Crystal record: Hf3Ru2Ir (P4/mmm)

The starting structure is a calculated one from the Alexandria database (agm003436220).

Method
Our DFT code relaxed the cell in r2SCAN, with our DFT code's soft PAW datasets, plane waves to 500 eV, Gaussian smearing of 0.1 eV. A copy was also relaxed with PBEsol (our DFT code).

Computing times, on virtual CPUs of a shared AMD EPYC server
Method | k-points | One run
r2SCAN (our DFT code) | 11×11×4 | 54 s on 1 CPU
PBEsol (our DFT code) | 11×11×4 | 42 s on 1 CPU
SCAN+rVV10 (VASP) | 11×11×4 | not given
r2SCAN+rVV10 (VASP) | 11×11×4 | not given
HSE06 (our DFT code) | 9×9×3 | 54 s on 4 CPUs
HISS+SOC (our DFT code) | 9×9×3 | 2.5 min on 16 CPUs
One run is the wall time to compute the 6-atom cell from scratch, at fixed geometry with those k-points, plus any analysis of its bands, orbitals and charges, which differs between methods.

The plasma energy is the unscreened one, from the bands' slopes on the Fermi surface, which was sampled on a fine grid of its own, and not on the k-mesh. It is not the plasmon's energy, which is shifted by transitions between bands. Among metals that have been measured, Drude fits to optical data mostly come within 10% of such values for simple and noble metals. They are up to about 40% lower for transition metals and their compounds, and lower still for strongly correlated ones. The mean over directions is a root mean square. Spin-orbit coupling can matter with Hf and Ir: in tests on metals with 5d elements, it lowered the plasma energy by 5% typically and 17% at most. The resistivity is only the part that phonons cause in a perfect, ordered crystal, by the Boltzmann equation with harmonic phonons and no thermal expansion. In tests, half of 74 compounds measured 1.1 to 2 times r2SCAN's value, or 1.2 to 2.1 times PBEsol's, in part from their defects. A quarter measured more, carbides often several times as much, and a few about a third less than was computed. Spin-orbit coupling is left out, and can matter with Hf or Ir: in tests with Ta, W, Re, Ir and Pt, leaving it out put the resistivity 4 to 36% low. The mean over directions is the inverse of the mean conductivity, and is near a polycrystal's value.

Structure
The crystal is tetragonal (P4/mmm). Its primitive cell in POSCAR format:
Hf3Ru2Ir
1.0
3.2676 0 0
0 3.2676 0
0 0 9.5725
Ru Hf Ir
2 3 1
Direct
0.5 0.5 0.1674
0.5 0.5 0.8326
0 0 0
0 0 0.3334
0 0 0.6666
0.5 0.5 0.5

Properties
Property | r2SCAN | PBEsol
Formation energy (eV/atom) | −0.893 | −0.790
Volume per atom (Å³) | 17.03 | 16.71
Resistivity from phonons at 300 K (mean over directions), in μΩ cm | 29.9 | 22.6
Drude plasma energy (mean over directions), in eV | 4.57 | 4.67

It has no band gap in r2SCAN, and the states at the Fermi level are mainly Ru d and Hf d. It has none in HSE06 or HISS+SOC either.

Stability
At 0 K, r2SCAN finds no imaginary vibration in a supercell of 192 atoms, though the machine-learned potential SevenNet-l3i5 finds it unstable, with imaginary vibration in a supercell of 24 atoms (down to 30i cm⁻¹).